Relaxed structures: PtIn2

Films of PtIn2 with (111) faces were cut to different thicknesses. Each has the bulk's composition, and bare surfaces. The in-plane lattice was held at the bulk's, and all atoms relaxed.

The (111) surface of PtIn2 (Fm-3m), 3.7 Å film, relaxed in PBE (Quantum ESPRESSO):
3
Lattice="4.5734 0 0 -2.2867 3.9607 0 0 0 14.8656" pbc="T T F"
In 0 0 6.613
Pt 0 2.64 7.433
In 2.287 1.32 8.252
